Relaxed structures: W5MoN6

In W5MoN6, every Mo atom was replaced by Al, Ti or Ta. Each began in the structure of W5MoN6, and the atoms and the lattice relaxed within its symmetry.

W5MoN6 (P3m1), relaxed in AM05 (VASP):
{"group": "P3m1", "cell": {"a": 2.882, "c": 19.146}, "sites": [["Mo", "1b", "1/3", "2/3", 0.7819], ["N", "1b", "1/3", "2/3", 0.0094], ["N", "1b", "1/3", "2/3", 0.3443], ["N", "1b", "1/3", "2/3", 0.6788], ["N", "1c", "2/3", "1/3", 0.177], ["N", "1c", "2/3", "1/3", 0.5118], ["N", "1c", "2/3", "1/3", 0.8426], ["W", "1b", "1/3", "2/3", 0.1135], ["W", "1b", "1/3", "2/3", 0.4482], ["W", "1c", "2/3", "1/3", 0.2809], ["W", "1c", "2/3", "1/3", 0.6158], ["W", "1c", "2/3", "1/3", 0.9459]]}

W5MoN6 (P3m1), relaxed in rMS-RPBEl (VASP):
{"group": "P3m1", "cell": {"a": 2.901, "c": 19.323}, "sites": [["Mo", "1b", "1/3", "2/3", 0.7818], ["N", "1b", "1/3", "2/3", 0.0096], ["N", "1b", "1/3", "2/3", 0.3444], ["N", "1b", "1/3", "2/3", 0.6784], ["N", "1c", "2/3", "1/3", 0.1772], ["N", "1c", "2/3", "1/3", 0.5118], ["N", "1c", "2/3", "1/3", 0.8432], ["W", "1b", "1/3", "2/3", 0.1135], ["W", "1b", "1/3", "2/3", 0.448], ["W", "1c", "2/3", "1/3", 0.2808], ["W", "1c", "2/3", "1/3", 0.6155], ["W", "1c", "2/3", "1/3", 0.9459]]}

W5MoN6 (P3m1), relaxed in LDA (SIESTA):
{"group": "P3m1", "cell": {"a": 2.879, "c": 19.06}, "sites": [["Mo", "1b", "1/3", "2/3", 0.7819], ["N", "1b", "1/3", "2/3", 0.0097], ["N", "1b", "1/3", "2/3", 0.3442], ["N", "1b", "1/3", "2/3", 0.678], ["N", "1c", "2/3", "1/3", 0.1771], ["N", "1c", "2/3", "1/3", 0.5115], ["N", "1c", "2/3", "1/3", 0.8432], ["W", "1b", "1/3", "2/3", 0.1137], ["W", "1b", "1/3", "2/3", 0.448], ["W", "1c", "2/3", "1/3", 0.2809], ["W", "1c", "2/3", "1/3", 0.6154], ["W", "1c", "2/3", "1/3", 0.9463]]}

W5AlN6 (P3m1), relaxed in PBEsol (our DFT code):
{"group": "P3m1", "cell": {"a": 2.925, "c": 18.435}, "sites": [["Al", "1b", "1/3", "2/3", 0.791], ["N", "1b", "1/3", "2/3", 0.0034], ["N", "1b", "1/3", "2/3", 0.3458], ["N", "1b", "1/3", "2/3", 0.6889], ["N", "1c", "2/3", "1/3", 0.1726], ["N", "1c", "2/3", "1/3", 0.5166], ["N", "1c", "2/3", "1/3", 0.8277], ["W", "1b", "1/3", "2/3", 0.109], ["W", "1b", "1/3", "2/3", 0.4533], ["W", "1c", "2/3", "1/3", 0.2805], ["W", "1c", "2/3", "1/3", 0.6233], ["W", "1c", "2/3", "1/3", 0.9379]]}

W5AlN6 (P3m1), relaxed in AM05 (VASP):
{"group": "P3m1", "cell": {"a": 2.916, "c": 18.471}, "sites": [["Al", "1b", "1/3", "2/3", 0.791], ["N", "1b", "1/3", "2/3", 0.0031], ["N", "1b", "1/3", "2/3", 0.3459], ["N", "1b", "1/3", "2/3", 0.6892], ["N", "1c", "2/3", "1/3", 0.1726], ["N", "1c", "2/3", "1/3", 0.5167], ["N", "1c", "2/3", "1/3", 0.8278], ["W", "1b", "1/3", "2/3", 0.1089], ["W", "1b", "1/3", "2/3", 0.4533], ["W", "1c", "2/3", "1/3", 0.2805], ["W", "1c", "2/3", "1/3", 0.6235], ["W", "1c", "2/3", "1/3", 0.9376]]}

W5AlN6 (P3m1), relaxed in rMS-RPBEl (VASP):
{"group": "P3m1", "cell": {"a": 2.933, "c": 18.634}, "sites": [["Al", "1b", "1/3", "2/3", 0.7913], ["N", "1b", "1/3", "2/3", 0.0031], ["N", "1b", "1/3", "2/3", 0.3462], ["N", "1b", "1/3", "2/3", 0.6897], ["N", "1c", "2/3", "1/3", 0.1726], ["N", "1c", "2/3", "1/3", 0.5173], ["N", "1c", "2/3", "1/3", 0.827], ["W", "1b", "1/3", "2/3", 0.1083], ["W", "1b", "1/3", "2/3", 0.4533], ["W", "1c", "2/3", "1/3", 0.2803], ["W", "1c", "2/3", "1/3", 0.6237], ["W", "1c", "2/3", "1/3", 0.9371]]}

W5TiN6 (P3m1), unstable to distortion according to a learned potential, relaxed in PBEsol (our DFT code):
{"group": "P3m1", "cell": {"a": 2.94, "c": 18.565}, "sites": [["N", "1b", "1/3", "2/3", 0.0053], ["N", "1b", "1/3", "2/3", 0.345], ["N", "1b", "1/3", "2/3", 0.6843], ["N", "1c", "2/3", "1/3", 0.1739], ["N", "1c", "2/3", "1/3", 0.5138], ["N", "1c", "2/3", "1/3", 0.8349], ["Ti", "1b", "1/3", "2/3", 0.788], ["W", "1b", "1/3", "2/3", 0.1116], ["W", "1b", "1/3", "2/3", 0.4516], ["W", "1c", "2/3", "1/3", 0.2807], ["W", "1c", "2/3", "1/3", 0.6198], ["W", "1c", "2/3", "1/3", 0.9412]]}

W5TiN6 (P3m1), unstable to distortion according to a learned potential, relaxed in AM05 (VASP):
{"group": "P3m1", "cell": {"a": 2.93, "c": 18.625}, "sites": [["N", "1b", "1/3", "2/3", 0.0055], ["N", "1b", "1/3", "2/3", 0.345], ["N", "1b", "1/3", "2/3", 0.6842], ["N", "1c", "2/3", "1/3", 0.1741], ["N", "1c", "2/3", "1/3", 0.5138], ["N", "1c", "2/3", "1/3", 0.8352], ["Ti", "1b", "1/3", "2/3", 0.7876], ["W", "1b", "1/3", "2/3", 0.1116], ["W", "1b", "1/3", "2/3", 0.4515], ["W", "1c", "2/3", "1/3", 0.2807], ["W", "1c", "2/3", "1/3", 0.6196], ["W", "1c", "2/3", "1/3", 0.9413]]}

W5TiN6 (P3m1), unstable to distortion according to a learned potential, relaxed in rMS-RPBEl (VASP):
{"group": "P3m1", "cell": {"a": 2.95, "c": 18.793}, "sites": [["N", "1b", "1/3", "2/3", 0.0055], ["N", "1b", "1/3", "2/3", 0.3451], ["N", "1b", "1/3", "2/3", 0.6848], ["N", "1c", "2/3", "1/3", 0.1742], ["N", "1c", "2/3", "1/3", 0.514], ["N", "1c", "2/3", "1/3", 0.8349], ["Ti", "1b", "1/3", "2/3", 0.788], ["W", "1b", "1/3", "2/3", 0.1112], ["W", "1b", "1/3", "2/3", 0.4512], ["W", "1c", "2/3", "1/3", 0.2805], ["W", "1c", "2/3", "1/3", 0.6195], ["W", "1c", "2/3", "1/3", 0.9411]]}

W5TaN6 (P3m1), relaxed in PBEsol (our DFT code):
{"group": "P3m1", "cell": {"a": 2.924, "c": 19.029}, "sites": [["N", "1b", "1/3", "2/3", 0.0101], ["N", "1b", "1/3", "2/3", 0.3437], ["N", "1b", "1/3", "2/3", 0.6772], ["N", "1c", "2/3", "1/3", 0.1769], ["N", "1c", "2/3", "1/3", 0.5101], ["N", "1c", "2/3", "1/3", 0.8454], ["Ta", "1b", "1/3", "2/3", 0.7816], ["W", "1b", "1/3", "2/3", 0.1143], ["W", "1b", "1/3", "2/3", 0.4478], ["W", "1c", "2/3", "1/3", 0.281], ["W", "1c", "2/3", "1/3", 0.6141], ["W", "1c", "2/3", "1/3", 0.9478]]}

W5TaN6 (P3m1), relaxed in AM05 (VASP):
{"group": "P3m1", "cell": {"a": 2.913, "c": 19.079}, "sites": [["N", "1b", "1/3", "2/3", 0.0101], ["N", "1b", "1/3", "2/3", 0.3438], ["N", "1b", "1/3", "2/3", 0.6774], ["N", "1c", "2/3", "1/3", 0.1769], ["N", "1c", "2/3", "1/3", 0.5102], ["N", "1c", "2/3", "1/3", 0.8452], ["Ta", "1b", "1/3", "2/3", 0.7815], ["W", "1b", "1/3", "2/3", 0.1143], ["W", "1b", "1/3", "2/3", 0.4478], ["W", "1c", "2/3", "1/3", 0.281], ["W", "1c", "2/3", "1/3", 0.6142], ["W", "1c", "2/3", "1/3", 0.9477]]}

W5TaN6 (P3m1), relaxed in rMS-RPBEl (VASP):
{"group": "P3m1", "cell": {"a": 2.93, "c": 19.26}, "sites": [["N", "1b", "1/3", "2/3", 0.0101], ["N", "1b", "1/3", "2/3", 0.3439], ["N", "1b", "1/3", "2/3", 0.6778], ["N", "1c", "2/3", "1/3", 0.1771], ["N", "1c", "2/3", "1/3", 0.5105], ["N", "1c", "2/3", "1/3", 0.8453], ["Ta", "1b", "1/3", "2/3", 0.7815], ["W", "1b", "1/3", "2/3", 0.114], ["W", "1b", "1/3", "2/3", 0.4476], ["W", "1c", "2/3", "1/3", 0.2808], ["W", "1c", "2/3", "1/3", 0.6142], ["W", "1c", "2/3", "1/3", 0.9473]]}

W5TaN6 (P3m1), relaxed in HSE06 (our DFT code):
{"group": "P3m1", "cell": {"a": 2.933, "c": 18.939}, "sites": [["N", "1b", "1/3", "2/3", 0.0097], ["N", "1b", "1/3", "2/3", 0.3439], ["N", "1b", "1/3", "2/3", 0.6777], ["N", "1c", "2/3", "1/3", 0.1767], ["N", "1c", "2/3", "1/3", 0.5098], ["N", "1c", "2/3", "1/3", 0.8452], ["Ta", "1b", "1/3", "2/3", 0.7817], ["W", "1b", "1/3", "2/3", 0.1139], ["W", "1b", "1/3", "2/3", 0.4479], ["W", "1c", "2/3", "1/3", 0.2813], ["W", "1c", "2/3", "1/3", 0.6143], ["W", "1c", "2/3", "1/3", 0.948]]}

W5TaN6 (P3m1), relaxed in LDA (SIESTA):
{"group": "P3m1", "cell": {"a": 2.907, "c": 18.981}, "sites": [["N", "1b", "1/3", "2/3", 0.01], ["N", "1b", "1/3", "2/3", 0.3438], ["N", "1b", "1/3", "2/3", 0.6776], ["N", "1c", "2/3", "1/3", 0.1769], ["N", "1c", "2/3", "1/3", 0.5103], ["N", "1c", "2/3", "1/3", 0.8449], ["Ta", "1b", "1/3", "2/3", 0.7817], ["W", "1b", "1/3", "2/3", 0.1142], ["W", "1b", "1/3", "2/3", 0.4479], ["W", "1c", "2/3", "1/3", 0.281], ["W", "1c", "2/3", "1/3", 0.6144], ["W", "1c", "2/3", "1/3", 0.9475]]}
